LaNi3PtIn6 (Amm2)

This crystal was modelled from LaPt4Ga6 (P-6m2) by replacing 75% of the Pt by Ni in an ordered pattern, then replacing Ga by In.

How was it computed?
Structure relaxed by r2SCAN in our DFT code. Relaxed separately: the hybrid HSE06 (our DFT code), PBEsol (our DFT code) and the machine-learned potential SevenNet-0.

Computing times, on virtual CPUs of a shared AMD EPYC server
Method | k-points | One run
r2SCAN (our DFT code) | 6×6×8 | 3.8 min on 1 CPU
r2SCAN (VASP) | 6×6×8 | not given
PBEsol (our DFT code) | 6×6×8 | 2.9 min on 1 CPU
r2SCAN+rVV10 (our DFT code) | 6×6×8 | 86 s on 2 CPUs
HSE06 (our DFT code) | 6×6×8 | 2.8 min on 12 CPUs
SevenNet-0 | n/a | under 1 s on 1 CPU
One run is the wall time to compute the 11-atom cell from scratch, at fixed geometry with those k-points, plus any analysis of its bands, orbitals and charges, which differs between methods.

The properties listed below are for a state with no moment on Ni. HSE06 tends to make a metal's bands too wide and its moments too large, so a GGA is often nearer to measurement. The density of states is a broadened average over interpolated bands, and can be 20% or more from the value at the Fermi level itself.

What does the calculation predict?
Formation energy (eV/atom): r2SCAN gives −0.404, HSE06 gives −0.443, PBEsol gives −0.365, SevenNet-0 gives −0.348
Volume per atom (Å³): r2SCAN gives 19.36, HSE06 gives 19.34, PBEsol gives 18.96, SevenNet-0 gives 19.82
Bulk modulus (GPa): SevenNet-0 gives 92
Density of states within 0.4 eV of E_F (states/eV per atom): r2SCAN gives 0.43, HSE06 gives 0.34, PBEsol gives 0.45

It has no band gap in r2SCAN. It has none in HSE06 either. r2SCAN-L in the program VASP has no result, as it failed a test of convergence.

What is known of its stability?
At 0 K, SevenNet-0 finds no imaginary vibration in a supercell of 22 atoms.

Where are the atoms?
The crystal is orthorhombic (Amm2). Its primitive cell in extended XYZ format, in Å:
11
Lattice="7.6281 0 0 -3.814 6.4568 0 0 0 4.3237" pbc="T T T"
In 2.211 2.967 0
In 5.417 2.967 0
In 3.814 0.449 0
In -1.512 5.235 2.162
In 1.512 5.235 2.162
In 0 2.476 2.162
La 3.814 6.379 0
Ni 0 4.307 0
Ni 5.138 1.406 2.162
Ni 2.49 1.406 2.162
Pt 3.814 3.763 2.162